CoVRhSe4 (Cm)

This crystal was built from CoTiRhSe4 (Cm) by replacing Ti by V.

Structure relaxed by r2SCAN in the program VASP. Relaxed separately: PBEsol (VASP) and the machine-learned potential PET-OMat-S.

Computing times, on virtual CPUs of a shared Intel Xeon server
Method | k-points | One run
r2SCAN (VASP) | 10×7×10 | not given
PBEsol (VASP) | 10×7×10 | not given
PET-OMat-S | n/a | under 1 s on 1 CPU
PBEsol+DMFT (w2dynamics) | 10×6×10 | 11 min on 16 CPUs
One run is the wall time to compute the 7-atom cell from scratch, at fixed geometry with those k-points, plus any analysis of its bands, orbitals and charges, which differs between methods. DMFT's k-points and times are for primitive cells, which can have fewer atoms, and one run covers its bands and all the iterations of its loop.

r2SCAN tends to overstate a metal's moments. The density of states is a broadened average over interpolated bands, and can be 20% or more from the value at the Fermi level itself. The spins were started parallel, and another order may lie lower.

The crystal is monoclinic (Cm). Its primitive cell in fractional coordinates:
a, b, c = 3.652, 6.072, 6.743 Å; α, β, γ = 116.81°, 105.71°, 90°
V 0.2385 0.3019 0.4771
Co 0.0036 0.9966 0.0072
Se 0.8724 0.5553 0.7449
Se 0.6235 0.9753 0.247
Se 0.3447 0.0119 0.6894
Se 0.0909 0.4444 0.1817
Rh 0.7233 0.7001 0.4467

Property | r2SCAN | PBEsol | PET-OMat-S
Formation energy (eV/atom) | −0.609 | −0.508 | −0.453
Spin moment per atom (μB) | 0.43 | 0.10 | n/a
Volume per atom (Å³) | 18.16 | 16.52 | 17.45
Bulk modulus (GPa) | n/a | n/a | 81
Density of states at E_F (states/eV per atom) | 0.33 | 0.67 | n/a

It has no band gap in r2SCAN, and the states at the Fermi level are mainly V d and Se p. Dynamical mean-field theory (PBEsol+DMFT in w2dynamics; U = 7.3 eV and J = 0.88 eV on Co d; U = 4.5 eV and J = 0.67 eV on Rh d; U = 4.9 eV and J = 0.64 eV on V d; a static U of 3 eV on Se p) describes the paramagnet at 600 K. Such results depend on U and J, and some true Mott insulators stay metals. The paramagnet is a bad metal, in which d electrons of V and Co scatter too strongly to form quasiparticles, so it has no mass enhancement. It has unscreened d moments of up to 1.4 μB.

At 0 K, PET-OMat-S finds no imaginary vibration in a supercell of 56 atoms.